Relaxed structures from a DFT study of As on Mo's site in MoS2 (R3m)

They can include metastable forms and reference structures, such as a clean host or a free molecule. Learned potentials proposed many of the starting structures, and made any amorphous part.

A periodic cell (AsMo15S32, charge +1, atomic moments summing to 1.7 μB), relaxed in r2SCAN+rVV10:
48
Lattice="6.3508 -3.6667 -6.1949 0 7.3333 -6.1949 6.3508 3.6667 6.1949" pbc="T T T"
S 4.766 0.971 -7.77
S 7.943 0.971 -7.77
S 3.22 3.641 -7.773
S 9.488 3.641 -7.774
S 6.353 3.675 -7.752
S 6.355 -1.708 -7.734
S 1.661 6.358 -7.725
S 11.049 6.359 -7.728
As 6.356 -3.637 -6.202
Mo 4.743 -0.822 -6.198
Mo 7.966 -0.822 -6.197
Mo 3.185 1.84 -6.196
Mo 9.523 1.84 -6.197
Mo 6.354 1.851 -6.195
Mo 1.651 4.515 -6.199
Mo 11.057 4.515 -6.202
Mo 4.774 4.586 -6.196
Mo 7.934 4.586 -6.197
Mo 3.262 7.304 -6.197
Mo 6.354 7.325 -6.196
Mo 9.446 7.303 -6.201
S 6.354 -1.712 -4.668
S 1.658 6.36 -4.672
S 11.048 6.358 -4.674
S 4.765 0.969 -4.621
S 7.944 0.97 -4.621
S 3.218 3.643 -4.62
S 9.491 3.644 -4.621
S 6.355 3.678 -4.637
S 4.799 6.407 -4.62
S 7.911 6.407 -4.621
S 4.8 -0.928 -1.577
S 7.908 -0.928 -1.577
S 6.354 1.834 -1.554
S 4.767 4.579 -1.557
S 7.942 4.579 -1.557
S 3.174 1.83 -1.544
S 9.534 1.83 -1.546
S 6.355 7.325 -1.548
Mo 4.765 2.752 -0.001
Mo 7.944 2.751 -0.002
Mo 6.354 5.497 -0.002
S 3.176 1.832 1.542
S 9.533 1.831 1.539
S 6.353 7.33 1.538
S 6.355 1.835 1.551
S 4.767 4.58 1.556
S 7.941 4.579 1.556

A periodic cell (AsMo15S32, charge -1), relaxed in r2SCAN+rVV10:
48
Lattice="6.3508 -3.6667 -6.1949 0 7.3333 -6.1949 6.3508 3.6667 6.1949" pbc="T T T"
S 4.783 0.971 -7.772
S 7.949 0.971 -7.773
S 3.228 3.655 -7.768
S 6.365 3.679 -7.758
S 6.364 -1.729 -7.715
S 1.681 6.374 -7.719
S 11.049 6.375 -7.719
Mo 4.754 -0.826 -6.196
Mo 7.975 -0.826 -6.197
Mo 3.212 1.853 -6.196
Mo 6.366 1.859 -6.198
Mo 9.519 1.853 -6.196
Mo 1.653 4.525 -6.196
Mo 11.077 4.525 -6.198
Mo 4.792 4.589 -6.198
Mo 7.939 4.589 -6.199
As 0.016 7.303 -6.187
Mo 3.27 7.322 -6.194
Mo 6.365 7.322 -6.196
Mo 9.46 7.323 -6.196
S 6.367 -1.728 -4.682
S 1.682 6.379 -4.672
S 11.049 6.377 -4.673
S 4.785 0.972 -4.619
S 7.948 0.972 -4.62
S 3.231 3.657 -4.623
S 6.366 3.681 -4.637
S 9.501 3.657 -4.625
S 4.811 6.413 -4.628
S 7.922 6.413 -4.629
S 4.811 -0.919 -1.568
S 7.92 -0.919 -1.568
S 3.152 7.322 -1.575
S 3.189 1.839 -1.54
S 6.365 1.839 -1.544
S 9.542 1.839 -1.54
S 4.773 4.593 -1.549
S 7.959 4.593 -1.549
S 6.365 7.336 -1.545
Mo 4.773 2.76 0.002
Mo 7.958 2.759 0.001
Mo 6.365 5.504 0.001
S 3.188 1.841 1.542
S 6.366 1.839 1.547
S 9.543 1.84 1.54
S 6.365 7.339 1.542
S 4.771 4.594 1.553
S 7.96 4.594 1.553

A periodic cell (AsMo15S32, charge -3), relaxed in r2SCAN+rVV10:
48
Lattice="6.3508 -3.6667 -6.1949 0 7.3333 -6.1949 6.3508 3.6667 6.1949" pbc="T T T"
S 6.35 -1.746 -7.792
S 3.203 3.66 -7.778
S 6.351 3.673 -7.785
S 1.684 6.367 -7.799
S 11.019 6.368 -7.797
Mo 4.741 -0.859 -6.211
Mo 3.199 1.844 -6.217
Mo 9.503 1.844 -6.217
Mo 6.351 1.853 -6.219
Mo 1.627 4.536 -6.21
Mo 11.075 4.537 -6.209
Mo 4.782 4.578 -6.214
Mo 7.921 4.578 -6.213
Mo 3.245 7.322 -6.206
Mo 6.352 7.309 -6.209
Mo 9.457 7.322 -6.205
S 6.351 -1.722 -4.622
S 4.776 0.948 -4.647
S 7.926 0.948 -4.647
S 3.206 3.655 -4.649
S 6.351 3.669 -4.649
S 9.496 3.655 -4.647
S 1.689 6.361 -4.611
S 4.787 6.403 -4.644
S 7.916 6.403 -4.642
S 11.016 6.362 -4.611
S 4.785 -0.926 -1.579
S 7.92 -0.926 -1.578
S 3.17 1.827 -1.556
S 6.351 1.824 -1.561
S 9.532 1.826 -1.556
S 1.577 4.609 -1.59
S 4.761 4.584 -1.567
S 7.941 4.584 -1.567
S 11.125 4.608 -1.59
S 3.148 7.328 -1.582
S 6.35 7.344 -1.558
Mo 4.761 2.749 -0.016
Mo 7.941 2.75 -0.016
Mo 1.609 2.807 -0.016
Mo 6.351 5.501 -0.016
As 6.355 10.952 -0.024
S 3.169 1.83 1.525
S 6.351 1.828 1.534
S 9.533 1.831 1.525
S 4.758 4.586 1.533
S 7.945 4.587 1.533
S 6.351 7.343 1.527

A periodic cell (AsMo15S32, charge -2, atomic moments summing to 0.7 μB), relaxed in r2SCAN+rVV10:
48
Lattice="6.3508 -3.6667 -6.1949 0 7.3333 -6.1949 6.3508 3.6667 6.1949" pbc="T T T"
S 4.785 0.962 -7.77
S 7.946 0.962 -7.77
S 3.223 3.661 -7.765
S 6.365 3.68 -7.761
S 1.691 6.376 -7.752
S 11.041 6.376 -7.753
S 6.365 -1.727 -7.747
Mo 4.755 -0.837 -6.196
Mo 7.975 -0.837 -6.196
Mo 3.212 1.853 -6.197
Mo 6.365 1.86 -6.199
Mo 9.519 1.854 -6.197
Mo 1.647 4.535 -6.197
Mo 11.083 4.535 -6.197
Mo 4.793 4.588 -6.197
Mo 7.938 4.589 -6.197
Mo 3.265 7.327 -6.194
Mo 6.366 7.321 -6.195
Mo 9.465 7.327 -6.194
S 6.366 -1.723 -4.646
S 4.786 0.963 -4.624
S 7.945 0.964 -4.625
S 3.224 3.661 -4.627
S 6.366 3.681 -4.634
S 9.507 3.661 -4.627
S 1.691 6.375 -4.635
S 4.806 6.414 -4.628
S 7.926 6.413 -4.628
S 11.039 6.375 -4.635
S 4.805 -0.919 -1.566
S 7.926 -0.919 -1.566
S 3.157 7.329 -1.57
S 3.186 1.838 -1.54
S 6.365 1.836 -1.545
S 9.544 1.838 -1.541
S 4.774 4.593 -1.55
S 7.957 4.593 -1.55
S 6.365 7.344 -1.544
Mo 4.774 2.759 0.001
Mo 7.957 2.76 0.001
Mo 6.365 5.507 0.001
As 6.367 10.959 0.002
S 3.185 1.839 1.54
S 6.366 1.838 1.547
S 9.545 1.839 1.54
S 6.365 7.346 1.541
S 4.772 4.595 1.551
S 7.959 4.594 1.552

A periodic cell (AsMo15S32, atomic moments summing to 0.9 μB), relaxed in r2SCAN+rVV10:
48
Lattice="6.3508 -3.6667 -6.1949 0 7.3333 -6.1949 6.3508 3.6667 6.1949" pbc="T T T"
S 4.77 0.965 -7.77
S 7.94 0.954 -7.768
S 3.227 3.641 -7.776
S 9.474 3.635 -7.773
S 6.351 3.676 -7.752
S 6.347 -1.724 -7.727
S 1.657 6.353 -7.724
S 11.039 6.35 -7.723
Mo 4.746 -0.831 -6.194
Mo 7.975 -0.848 -6.194
Mo 3.194 1.844 -6.197
Mo 6.354 1.85 -6.196
Mo 9.51 1.838 -6.193
Mo 1.673 4.52 -6.196
Mo 11.029 4.515 -6.197
Mo 4.771 4.585 -6.196
Mo 7.929 4.584 -6.194
Mo 6.354 7.313 -6.193
Mo 9.436 7.317 -6.196
S 6.345 -1.73 -4.676
S 1.651 6.354 -4.676
S 11.042 6.354 -4.681
S 4.77 0.968 -4.62
S 7.936 0.954 -4.62
S 3.228 3.641 -4.616
S 9.474 3.637 -4.614
S 6.35 3.677 -4.637
S 4.787 6.414 -4.625
S 7.907 6.405 -4.618
S 4.789 -0.918 -1.567
S 7.906 -0.93 -1.573
S 3.188 1.837 -1.55
S 7.944 4.586 -1.552
S 6.357 1.833 -1.539
S 9.531 1.825 -1.544
S 4.765 4.588 -1.549
S 6.35 7.345 -1.534
As 0.035 0.025 -0.022
Mo 3.253 0.008 0
Mo 4.761 2.757 0.003
Mo 7.953 2.756 0.002
Mo 6.355 5.503 0.002
S 6.358 1.834 1.544
S 9.531 1.826 1.545
S 6.35 7.35 1.533
S 3.187 1.837 1.554
S 4.765 4.59 1.556
S 7.946 4.589 1.555

A periodic cell (AsMo31S64, charge +1, atomic moments summing to 1.7 μB), relaxed in r2SCAN+rVV10:
96
Lattice="-12.7017 0 0 -6.3508 -11 0 -6.3508 -3.6667 12.3898" pbc="T T T"
Mo -14.288 -8.244 -0.001
Mo -12.703 -5.499 -0.001
S -15.883 -9.166 1.538
S -9.524 -9.163 1.538
S -6.352 -9.075 1.526
S -12.702 -3.658 1.537
S -11.043 -0.958 1.525
S -1.656 -0.955 1.522
S -12.703 -9.159 1.555
S -14.288 -6.414 1.556
S -11.115 -6.412 1.555
S -7.942 -6.371 1.57
S -4.76 -6.37 1.572
S -9.492 -3.685 1.571
S -6.35 -3.66 1.559
S -3.209 -3.685 1.571
S -7.902 -0.928 1.572
S -4.799 -0.927 1.57
S -19.052 -10.996 4.642
S -15.878 -10.997 4.642
S -12.702 -10.997 4.644
S -9.526 -10.997 4.642
S -17.466 -8.245 4.642
S -14.291 -8.247 4.641
S -11.112 -8.247 4.641
S -7.937 -8.245 4.642
S -15.878 -5.495 4.644
S -12.702 -5.493 4.642
S -9.526 -5.495 4.644
S -6.351 -5.496 4.645
S -14.291 -2.744 4.642
S -11.113 -2.744 4.642
S -7.939 -2.746 4.646
S -4.764 -2.746 4.645
Mo -19.053 -12.829 6.196
Mo -15.877 -12.829 6.197
Mo -12.702 -12.829 6.198
Mo -9.526 -12.829 6.197
Mo -17.465 -10.079 6.195
Mo -14.29 -10.081 6.195
Mo -11.113 -10.08 6.195
Mo -7.938 -10.079 6.195
Mo -15.878 -7.329 6.195
Mo -12.701 -7.329 6.192
Mo -9.525 -7.329 6.195
Mo -6.351 -7.329 6.197
Mo -14.29 -4.578 6.195
Mo -11.113 -4.578 6.196
Mo -7.939 -4.579 6.198
Mo -4.763 -4.579 6.198
S -19.053 -10.995 7.748
S -17.465 -8.246 7.75
S -14.289 -8.245 7.745
S -11.115 -8.245 7.745
S -12.702 -5.497 7.745
S -15.877 -10.995 7.75
S -12.702 -10.996 7.751
S -9.526 -10.995 7.75
S -7.939 -8.246 7.75
S -15.878 -5.496 7.75
S -9.526 -5.495 7.751
S -6.351 -5.497 7.751
S -14.29 -2.746 7.75
S -11.115 -2.745 7.751
S -7.939 -2.745 7.752
S -4.763 -2.745 7.752
S -22.232 -12.831 10.848
S -19.054 -12.825 10.833
S -15.877 -12.828 10.846
S -20.639 -10.08 10.833
S -17.466 -10.079 10.834
S -14.293 -10.037 10.817
S -11.111 -10.036 10.816
S -15.842 -7.352 10.816
S -9.561 -7.352 10.817
S -19.052 -7.327 10.848
S -12.701 -7.327 10.829
S -14.253 -4.595 10.816
S -11.15 -4.594 10.817
S -12.702 -12.742 10.859
S -17.394 -4.624 10.859
S -8.006 -4.621 10.862
As -12.7 -14.654 12.387
Mo -17.468 -11.91 12.388
Mo -14.311 -11.825 12.387
Mo -11.095 -11.821 12.387
Mo -15.869 -9.157 12.388
Mo -9.532 -9.159 12.388
Mo -12.702 -9.149 12.388
Mo -17.398 -6.474 12.387
Mo -8.005 -6.474 12.387
Mo -14.28 -6.417 12.388
Mo -11.123 -6.416 12.388
Mo -15.79 -3.691 12.387
Mo -12.703 -3.667 12.388
Mo -9.611 -3.685 12.386

A periodic cell (AsMo31S64, charge -1), relaxed in r2SCAN+rVV10:
96
Lattice="-12.7017 0 0 -6.3508 -11 0 -6.3508 -3.6667 12.3898" pbc="T T T"
Mo -14.29 -8.249 0.002
Mo -11.114 -8.25 0.002
Mo -7.962 -8.174 0.001
Mo -4.739 -8.173 0.002
Mo -12.703 -5.5 0.002
Mo -9.51 -5.488 0.001
Mo -6.351 -5.484 0.001
Mo -3.192 -5.489 0.001
Mo -11.066 -2.809 0.001
Mo -7.927 -2.755 0
Mo -4.774 -2.755 0.001
Mo -1.637 -2.811 0.001
As -12.705 -0.03 0.008
Mo -9.446 -0.015 0.001
Mo -6.351 -0.018 0.001
Mo -3.256 -0.014 0.001
S -15.88 -9.166 1.543
S -9.524 -9.166 1.543
S -6.351 -9.092 1.517
S -12.702 -3.667 1.545
S -11.047 -0.95 1.521
S -1.656 -0.95 1.521
S -12.703 -9.169 1.553
S -14.293 -6.415 1.553
S -11.111 -6.415 1.552
S -7.94 -6.378 1.57
S -4.762 -6.378 1.571
S -9.498 -3.684 1.569
S -6.351 -3.665 1.56
S -3.204 -3.684 1.571
S -7.905 -0.933 1.571
S -4.797 -0.933 1.571
S -19.053 -10.999 4.637
S -15.878 -11.001 4.638
S -12.702 -11 4.64
S -9.526 -11.001 4.638
S -17.467 -8.248 4.637
S -14.291 -8.25 4.636
S -11.113 -8.25 4.636
S -7.937 -8.248 4.638
S -15.878 -5.498 4.64
S -12.702 -5.497 4.636
S -9.526 -5.498 4.639
S -6.351 -5.498 4.641
S -14.291 -2.748 4.638
S -11.113 -2.748 4.638
S -7.939 -2.749 4.642
S -4.764 -2.749 4.642
Mo -12.702 -12.832 6.196
Mo -17.465 -10.082 6.192
Mo -14.29 -10.083 6.193
Mo -11.114 -10.083 6.192
Mo -7.939 -10.082 6.192
Mo -15.878 -7.332 6.192
Mo -12.702 -7.332 6.189
Mo -9.526 -7.332 6.192
Mo -6.351 -7.332 6.194
Mo -14.29 -4.582 6.192
Mo -11.114 -4.582 6.192
Mo -7.939 -4.582 6.196
Mo -4.763 -4.582 6.196
Mo -12.702 -1.832 6.193
Mo -9.526 -1.832 6.195
Mo -3.176 -1.832 6.195
S -19.053 -10.999 7.748
S -15.877 -10.998 7.749
S -9.527 -10.998 7.749
S -17.464 -8.249 7.749
S -14.289 -8.249 7.745
S -11.115 -8.248 7.745
S -7.939 -8.249 7.749
S -15.877 -5.499 7.75
S -12.702 -5.5 7.745
S -9.527 -5.499 7.75
S -14.289 -2.749 7.749
S -11.115 -2.749 7.749
S -12.702 -10.999 7.75
S -6.351 -5.5 7.752
S -7.939 -2.749 7.752
S -4.763 -2.749 7.752
S -19.053 -12.835 10.842
S -20.643 -10.082 10.842
S -17.463 -10.082 10.842
S -14.291 -10.046 10.823
S -11.113 -10.046 10.822
S -9.554 -7.35 10.822
S -19.053 -7.335 10.848
S -15.849 -7.35 10.822
S -12.702 -7.332 10.831
S -14.257 -4.599 10.821
S -11.146 -4.599 10.821
S -22.23 -12.832 10.85
S -15.876 -12.832 10.85
S -12.702 -12.762 10.879
S -17.4 -4.615 10.875
S -8.004 -4.615 10.875

A periodic cell (AsMo31S64, charge -3), relaxed in r2SCAN+rVV10:
96
Lattice="-12.7017 0 0 -6.3508 -11 0 -6.3508 -3.6667 12.3898" pbc="T T T"
Mo -14.289 -8.247 0.008
Mo -11.115 -8.247 0.008
Mo -7.961 -8.189 0.01
Mo -4.74 -8.189 0.01
Mo -12.702 -5.497 0.008
Mo -9.509 -5.487 0.006
Mo -6.351 -5.482 0.006
Mo -3.192 -5.487 0.006
Mo -11.076 -2.795 0.009
Mo -7.926 -2.754 0.005
Mo -4.775 -2.753 0.006
Mo -1.625 -2.796 0.009
Mo -9.461 -0.005 0.01
Mo -6.351 -0.017 0.006
Mo -3.24 -0.004 0.01
S -15.882 -9.165 1.55
S -12.702 -9.168 1.558
S -9.522 -9.165 1.55
S -6.351 -9.075 1.587
S -14.294 -6.411 1.558
S -11.111 -6.411 1.557
S -7.937 -6.387 1.571
S -4.765 -6.387 1.572
S -12.702 -3.658 1.551
S -9.503 -3.675 1.571
S -6.351 -3.663 1.568
S -3.198 -3.674 1.571
S -11.029 -0.959 1.593
S -1.672 -0.959 1.594
S -7.915 -0.929 1.573
S -4.786 -0.928 1.573
S -19.052 -10.997 4.626
S -15.877 -10.998 4.635
S -12.702 -10.998 4.635
S -9.526 -10.998 4.635
S -17.465 -8.247 4.635
S -14.29 -8.248 4.633
S -11.113 -8.248 4.633
S -7.938 -8.247 4.634
S -15.878 -5.497 4.636
S -12.702 -5.497 4.633
S -9.526 -5.497 4.635
S -6.351 -5.497 4.638
S -14.29 -2.747 4.635
S -11.113 -2.747 4.635
S -7.938 -2.748 4.638
S -4.764 -2.748 4.638
Mo -19.052 -12.827 6.189
Mo -12.701 -12.83 6.194
Mo -9.526 -12.831 6.191
Mo -17.468 -10.083 6.188
Mo -14.287 -10.08 6.19
Mo -11.116 -10.081 6.19
Mo -7.935 -10.083 6.188
Mo -15.876 -7.33 6.19
Mo -12.702 -7.332 6.188
Mo -9.527 -7.329 6.189
Mo -6.351 -7.331 6.19
Mo -14.29 -4.582 6.19
Mo -11.113 -4.583 6.19
Mo -7.939 -4.581 6.194
Mo -4.762 -4.581 6.194
Mo -9.526 -1.831 6.191
S -19.053 -10.997 7.747
S -15.877 -10.997 7.745
S -12.702 -10.997 7.748
S -9.526 -10.997 7.745
S -17.464 -8.248 7.745
S -14.288 -8.247 7.747
S -11.115 -8.247 7.746
S -7.939 -8.248 7.745
S -15.876 -5.498 7.748
S -12.702 -5.499 7.746
S -9.527 -5.498 7.747
S -14.289 -2.748 7.746
S -11.115 -2.748 7.746
S -6.351 -5.497 7.751
S -7.938 -2.748 7.751
S -4.764 -2.748 7.752
S -19.053 -12.834 10.847
S -12.702 -12.747 10.822
S -20.644 -10.079 10.847
S -17.462 -10.078 10.848
S -14.288 -10.058 10.833
S -11.116 -10.057 10.832
S -15.857 -7.34 10.832
S -12.701 -7.33 10.832
S -9.546 -7.34 10.832
S -17.385 -4.622 10.814
S -14.269 -4.593 10.831
S -11.134 -4.592 10.831
S -8.018 -4.623 10.814
S -22.234 -12.832 10.859
S -15.872 -12.831 10.858
S -19.052 -7.324 10.856
As -19.056 -3.703 12.377

A periodic cell (AsMo31S64, charge -2, atomic moments summing to 0.7 μB), relaxed in r2SCAN+rVV10:
96
Lattice="-12.7017 0 0 -6.3508 -11 0 -6.3508 -3.6667 12.3898" pbc="T T T"
Mo -14.292 -8.249 0.004
Mo -11.114 -8.247 0.004
Mo -7.96 -8.182 0.005
Mo -4.745 -8.182 0.005
Mo -12.702 -5.499 0.004
Mo -9.511 -5.486 0.002
Mo -6.35 -5.483 0.002
Mo -3.192 -5.488 0.002
Mo -11.073 -2.8 0.004
Mo -7.926 -2.753 0.002
Mo -4.776 -2.755 0.002
Mo -1.631 -2.8 0.004
As -12.706 -0.045 0.006
Mo -9.456 -0.013 0.004
Mo -6.352 -0.016 0.002
Mo -3.247 -0.012 0.004
S -15.884 -9.168 1.544
S -9.522 -9.167 1.545
S -12.703 -3.662 1.546
S -12.703 -9.168 1.553
S -6.353 -9.087 1.554
S -14.293 -6.414 1.553
S -11.112 -6.413 1.554
S -7.939 -6.382 1.569
S -4.76 -6.386 1.568
S -9.501 -3.678 1.569
S -6.35 -3.665 1.563
S -3.196 -3.68 1.566
S -11.037 -0.956 1.56
S -1.664 -0.953 1.562
S -7.912 -0.927 1.568
S -4.791 -0.927 1.567
S -19.052 -10.998 4.635
S -15.877 -11 4.637
S -12.701 -10.998 4.637
S -9.525 -11 4.636
S -17.466 -8.248 4.636
S -14.29 -8.249 4.635
S -11.112 -8.249 4.635
S -7.937 -8.248 4.636
S -15.878 -5.498 4.637
S -12.701 -5.497 4.636
S -9.526 -5.498 4.638
S -6.351 -5.498 4.64
S -14.29 -2.747 4.637
S -11.113 -2.748 4.638
S -7.939 -2.748 4.64
S -4.763 -2.748 4.64
Mo -15.877 -12.831 6.194
Mo -12.702 -12.831 6.194
Mo -9.527 -12.831 6.193
Mo -17.465 -10.082 6.191
Mo -14.29 -10.082 6.191
Mo -11.114 -10.082 6.191
Mo -7.939 -10.081 6.191
Mo -15.878 -7.33 6.191
Mo -12.702 -7.332 6.189
Mo -9.526 -7.331 6.192
Mo -6.351 -7.332 6.192
Mo -14.291 -4.582 6.191
Mo -11.114 -4.581 6.192
Mo -7.94 -4.581 6.195
Mo -4.763 -4.582 6.194
Mo -12.702 -1.832 6.192
S -19.053 -10.998 7.747
S -15.877 -10.998 7.749
S -12.702 -10.998 7.749
S -9.526 -10.998 7.749
S -17.464 -8.248 7.748
S -14.289 -8.248 7.746
S -11.115 -8.248 7.746
S -7.939 -8.249 7.748
S -15.877 -5.498 7.749
S -12.702 -5.499 7.746
S -9.527 -5.499 7.749
S -14.29 -2.749 7.749
S -11.114 -2.749 7.75
S -6.351 -5.499 7.752
S -7.938 -2.748 7.752
S -4.764 -2.748 7.752
S -19.053 -12.833 10.844
S -12.703 -12.756 10.849
S -20.642 -10.081 10.844
S -17.463 -10.081 10.843
S -14.289 -10.052 10.827
S -11.111 -10.055 10.829
S -15.853 -7.343 10.827
S -12.701 -7.331 10.831
S -9.545 -7.346 10.83
S -17.392 -4.619 10.84
S -14.264 -4.593 10.828
S -11.139 -4.592 10.829
S -8.011 -4.617 10.84
S -22.234 -12.834 10.854
S -15.873 -12.834 10.854
S -19.054 -7.329 10.851

A periodic cell (AsMo31S64, atomic moments summing to 0.9 μB), relaxed in r2SCAN+rVV10:
96
Lattice="-12.7017 0 0 -6.3508 -11 0 -6.3508 -3.6667 12.3898" pbc="T T T"
Mo -17.428 -8.196 -0.001
Mo -14.285 -8.247 0
Mo -11.113 -8.247 0
Mo -12.701 -5.502 0
Mo -6.354 -5.489 -0.001
Mo -3.192 -5.5 -0.001
Mo -4.779 -2.76 -0.001
Mo -6.357 -0.017 -0.001
S -9.522 -9.177 1.536
S -6.364 -9.096 1.52
S -12.705 -3.653 1.532
S -11.053 -0.972 1.52
S -1.668 -0.969 1.518
S -15.869 -9.164 1.55
S -12.699 -9.169 1.552
S -14.29 -6.414 1.554
S -11.115 -6.416 1.556
S -7.942 -6.376 1.569
S -4.764 -6.395 1.566
S -9.487 -3.694 1.572
S -6.353 -3.669 1.561
S -3.221 -3.697 1.575
S -7.918 -0.93 1.566
S -4.807 -0.938 1.573
S -19.055 -11.003 4.639
S -15.881 -11.005 4.64
S -12.705 -11.004 4.641
S -9.529 -11.005 4.639
S -17.47 -8.253 4.639
S -14.293 -8.254 4.638
S -11.115 -8.254 4.638
S -7.939 -8.252 4.639
S -15.881 -5.502 4.641
S -12.705 -5.5 4.639
S -9.528 -5.502 4.641
S -6.354 -5.503 4.643
S -14.294 -2.752 4.639
S -11.115 -2.752 4.639
S -7.941 -2.753 4.644
S -4.766 -2.753 4.644
Mo -17.468 -10.087 6.194
Mo -14.293 -10.088 6.193
Mo -11.117 -10.088 6.194
Mo -7.941 -10.086 6.193
Mo -15.881 -7.337 6.193
Mo -12.704 -7.336 6.19
Mo -9.528 -7.336 6.193
Mo -6.354 -7.337 6.195
Mo -14.293 -4.585 6.194
Mo -11.116 -4.585 6.193
Mo -7.942 -4.586 6.197
Mo -4.766 -4.586 6.197
Mo -12.704 -1.836 6.193
Mo -9.529 -1.836 6.196
Mo -6.354 -1.837 6.198
Mo -3.178 -1.836 6.196
S -19.056 -11.003 7.748
S -15.88 -11.002 7.75
S -9.529 -11.002 7.749
S -17.467 -8.253 7.75
S -14.291 -8.253 7.744
S -11.118 -8.253 7.744
S -7.942 -8.253 7.749
S -15.88 -5.504 7.75
S -12.705 -5.504 7.745
S -9.529 -5.503 7.75
S -14.291 -2.753 7.749
S -11.117 -2.753 7.75
S -12.705 -11.003 7.75
S -6.354 -5.504 7.751
S -7.942 -2.753 7.752
S -4.765 -2.752 7.752
S -22.218 -12.83 10.838
S -19.051 -12.835 10.838
S -20.64 -10.081 10.837
S -17.467 -10.084 10.834
S -11.115 -10.061 10.823
S -14.293 -10.043 10.818
S -15.837 -7.36 10.815
S -9.572 -7.364 10.814
S -12.704 -7.336 10.827
S -14.268 -4.596 10.822
S -11.158 -4.604 10.816
S -15.875 -12.842 10.852
S -12.714 -12.76 10.863
S -19.057 -7.322 10.855
S -17.402 -4.638 10.861
S -8.018 -4.635 10.865
Mo -22.158 -14.661 12.388
As -25.37 -14.649 12.375
Mo -14.3 -11.832 12.388
Mo -15.871 -9.165 12.388
Mo -17.383 -6.474 12.388
Mo -8.024 -6.485 12.388
Mo -14.279 -6.427 12.388
Mo -9.623 -3.697 12.388

A periodic cell (AsMo15S32, charge +1, net moment 2 μB), relaxed in HSE06:
48
Lattice="6.3508 -3.6667 -6.1949 0 7.3333 -6.1949 6.3508 3.6667 6.1949" pbc="T T T"
S 4.766 0.972 -7.754
S 7.942 0.972 -7.754
S 3.222 3.642 -7.756
S 9.486 3.641 -7.757
S 4.801 6.405 -7.755
S 7.906 6.404 -7.755
S 6.354 -1.716 -7.712
S 6.353 3.676 -7.735
S 1.655 6.362 -7.7
S 11.055 6.362 -7.702
As 6.356 -3.644 -6.204
Mo 4.747 -0.813 -6.198
Mo 7.963 -0.813 -6.198
Mo 3.191 1.842 -6.196
Mo 9.518 1.842 -6.197
Mo 6.355 1.851 -6.197
Mo 1.663 4.513 -6.199
Mo 11.046 4.512 -6.201
Mo 4.776 4.585 -6.196
Mo 7.933 4.584 -6.197
Mo 3.272 7.299 -6.197
Mo 6.355 7.323 -6.196
Mo 9.437 7.298 -6.2
S 6.355 -1.72 -4.691
S 6.355 3.676 -4.657
S 1.652 6.363 -4.699
S 11.055 6.361 -4.699
S 4.767 0.97 -4.639
S 7.943 0.971 -4.639
S 3.22 3.643 -4.637
S 9.489 3.643 -4.638
S 4.801 6.405 -4.636
S 7.909 6.405 -4.637
S 3.172 1.834 -1.521
S 6.354 1.833 -1.535
S 9.535 1.834 -1.522
S 4.765 4.58 -1.535
S 7.943 4.581 -1.535
S 6.355 7.329 -1.523
Mo 4.769 2.751 -0.001
Mo 7.94 2.751 -0.001
Mo 6.355 5.493 -0.001
S 3.173 1.834 1.519
S 6.355 1.832 1.534
S 9.536 1.833 1.517
S 4.765 4.581 1.535
S 7.943 4.58 1.535
S 6.353 7.332 1.514

A periodic cell (AsMo15S32, net moment 1 μB), relaxed in HSE06:
48
Lattice="6.3508 -3.6667 -6.1949 0 7.3333 -6.1949 6.3508 3.6667 6.1949" pbc="T T T"
S 4.769 0.968 -7.751
S 3.227 3.643 -7.757
S 9.474 3.637 -7.755
S 7.901 6.404 -7.753
S 6.346 -1.733 -7.701
S 7.94 0.953 -7.749
S 6.35 3.675 -7.734
S 1.651 6.359 -7.698
S 4.787 6.416 -7.742
S 11.043 6.356 -7.695
Mo 4.752 -0.824 -6.195
Mo 3.196 1.845 -6.195
Mo 6.355 1.848 -6.196
Mo 9.509 1.84 -6.194
Mo 1.679 4.521 -6.196
Mo 11.026 4.512 -6.197
Mo 4.771 4.585 -6.196
Mo 7.928 4.583 -6.195
Mo 6.353 7.311 -6.194
Mo 9.426 7.308 -6.197
S 6.345 -1.739 -4.701
S 6.35 3.675 -4.657
S 1.646 6.359 -4.701
S 11.044 6.357 -4.705
S 4.77 0.968 -4.64
S 7.939 0.952 -4.64
S 3.227 3.642 -4.635
S 9.475 3.638 -4.634
S 4.786 6.414 -4.646
S 7.904 6.404 -4.635
S 3.19 1.84 -1.531
S 6.356 1.832 -1.522
S 9.533 1.829 -1.52
S 4.766 4.589 -1.53
S 7.944 4.588 -1.531
S 6.35 7.344 -1.513
As 0.033 0.022 -0.02
Mo 3.254 0.011 0
Mo 1.628 2.818 0
Mo 4.765 2.757 0.003
Mo 7.95 2.755 0.002
Mo 6.357 5.499 0.002
S 3.189 1.84 1.535
S 6.358 1.831 1.528
S 9.534 1.828 1.52
S 4.765 4.59 1.537
S 7.947 4.588 1.536
S 6.35 7.348 1.511

A periodic cell (AsMo15S32, charge -1), relaxed in HSE06:
48
Lattice="6.3508 -3.6667 -6.1949 0 7.3333 -6.1949 6.3508 3.6667 6.1949" pbc="T T T"
S 4.78 0.97 -7.753
S 7.949 0.971 -7.753
S 9.504 3.657 -7.75
S 6.365 -1.737 -7.687
S 3.226 3.657 -7.75
S 6.364 3.68 -7.737
S 1.674 6.382 -7.69
S 4.81 6.415 -7.743
S 7.92 6.415 -7.744
S 11.057 6.382 -7.692
Mo 4.752 -0.827 -6.197
Mo 7.981 -0.826 -6.197
Mo 3.212 1.854 -6.195
Mo 6.365 1.857 -6.198
Mo 9.519 1.854 -6.196
Mo 1.651 4.522 -6.197
Mo 4.79 4.588 -6.198
Mo 7.941 4.589 -6.198
Mo 3.275 7.326 -6.194
Mo 6.366 7.321 -6.195
Mo 9.457 7.325 -6.196
S 6.366 -1.739 -4.709
S 6.366 3.681 -4.658
S 1.673 6.384 -4.701
S 11.057 6.383 -4.701
S 4.783 0.97 -4.639
S 7.948 0.97 -4.64
S 3.227 3.657 -4.643
S 9.504 3.658 -4.643
S 4.811 6.413 -4.647
S 7.922 6.413 -4.648
S 3.189 1.842 -1.521
S 6.365 1.839 -1.525
S 9.54 1.842 -1.521
S 4.772 4.593 -1.529
S 7.958 4.593 -1.529
S 6.365 7.333 -1.525
Mo 4.775 2.759 0.002
Mo 7.956 2.759 0.002
Mo 6.366 5.501 0.002
Mo 4.729 8.188 -0.003
As 6.367 10.966 0.003
S 3.188 1.842 1.523
S 6.365 1.838 1.53
S 9.542 1.842 1.521
S 4.771 4.593 1.534
S 7.96 4.593 1.534
S 6.365 7.335 1.523
